Relaxed structures: Zn4S2SeTe

Superlattices of Zn4S2SeTe and Cd4S2SeTe were built with (001) interfaces. Each has n planes of Zn and then n of Cd, and n was varied. Each stands free: its atoms and lattice relaxed, so the two kinds of layer share one in-plane lattice. The two pure crystals are given unstrained, in the same structure.

Zn4S2SeTe (I-4), relaxed in WC (SIESTA):
{"group": "I-4", "cell": {"a": 5.601, "c": 11.157}, "sites": [["S", "2a", 0, 0, 0], ["S", "2d", 0, 0.5, 0.75], ["Se", "2b", 0, 0, 0.5], ["Te", "2c", 0, 0.5, 0.25], ["Zn", "8g", 0.2181, 0.262, 0.88]]}

Zn2Cd2S2SeTe (C2), 1 + 1 superlattice, relaxed in PBEsol (VASP):
{"group": "C2", "cell": {"a": 8.174, "b": 11.747, "c": 5.794, "beta": 134.64}, "sites": [["Cd", "4c", 0.2387, 0.38, 0.5148], ["S", "2a", 0, 0.0117, 0], ["S", "2b", 0, 0.236, 0.5], ["Se", "2a", 0, 0.5112, 0], ["Te", "2b", 0, 0.7388, 0.5], ["Zn", "4c", 0.2212, 0.1211, 0.9607]]}

Zn2Cd2S2SeTe (C2), 1 + 1 superlattice, relaxed in r2SCAN (VASP):
{"group": "C2", "cell": {"a": 8.228, "b": 11.854, "c": 5.83, "beta": 134.62}, "sites": [["Cd", "4c", 0.2387, 0.38, 0.5145], ["S", "2a", 0, 0.0121, 0], ["S", "2b", 0, 0.2355, 0.5], ["Se", "2a", 0, 0.5113, 0], ["Te", "2b", 0, 0.7388, 0.5], ["Zn", "4c", 0.2212, 0.1212, 0.9606]]}

Zn2Cd2S2SeTe (C2), 1 + 1 superlattice, relaxed in WC (SIESTA):
{"group": "C2", "cell": {"a": 8.155, "b": 11.692, "c": 5.782, "beta": 134.66}, "sites": [["Cd", "4c", 0.2383, 0.3803, 0.5158], ["S", "2a", 0, 0.0116, 0], ["S", "2b", 0, 0.2364, 0.5], ["Se", "2a", 0, 0.5114, 0], ["Te", "2b", 0, 0.7387, 0.5], ["Zn", "4c", 0.2185, 0.1207, 0.9575]]}

Zn2Cd2S2SeTe (P-4), 2 + 2 superlattice, relaxed in PBEsol (VASP):
{"group": "P-4", "cell": {"a": 5.806, "c": 11.75}, "sites": [["Cd", "4h", 0.2388, 0.7227, 0.6317], ["S", "1a", 0, 0, 0], ["S", "1d", 0.5, 0.5, 0.5], ["S", "2g", 0, 0.5, 0.7749], ["Se", "1b", 0, 0, 0.5], ["Se", "1c", 0.5, 0.5, 0], ["Te", "2g", 0, 0.5, 0.2287], ["Zn", "4h", 0.2226, 0.2606, 0.8904]]}

Zn2Cd2S2SeTe (P-4), 2 + 2 superlattice, relaxed in r2SCAN (VASP):
{"group": "P-4", "cell": {"a": 5.843, "c": 11.854}, "sites": [["Cd", "4h", 0.2384, 0.7226, 0.632], ["S", "1a", 0, 0, 0], ["S", "1d", 0.5, 0.5, 0.5], ["S", "2g", 0, 0.5, 0.776], ["Se", "1b", 0, 0, 0.5], ["Se", "1c", 0.5, 0.5, 0], ["Te", "2g", 0, 0.5, 0.2286], ["Zn", "4h", 0.2231, 0.2606, 0.8908]]}

Cd4S2SeTe (I-4), relaxed in PBEsol (VASP):
{"group": "I-4", "cell": {"a": 6.067, "c": 12.074}, "sites": [["Cd", "8g", 0.2247, 0.2603, 0.8794], ["S", "2a", 0, 0, 0], ["S", "2d", 0, 0.5, 0.75], ["Se", "2b", 0, 0, 0.5], ["Te", "2c", 0, 0.5, 0.25]]}
